Relaxed structures: LaSc2BiO6

In LaSc2BiO6, every Bi atom was replaced by Fe, Sb or Lu. Each began in the structure of LaSc2BiO6, and the atoms and the lattice relaxed within its symmetry.

LaSc2LuO6 (R32), held on the lattice of LaSc2BiO6, relaxed in PBE (VASP):
{"group": "R32", "cell": {"a": 5.792, "c": 13.961}, "sites": [["La", "3a", 0, 0, 0], ["Lu", "3b", 0, 0, 0.5], ["O", "9d", 0, 0.4045, 0], ["O", "9e", 0, 0.626, 0.5], ["Sc", "6c", 0, 0, 0.2498]]}
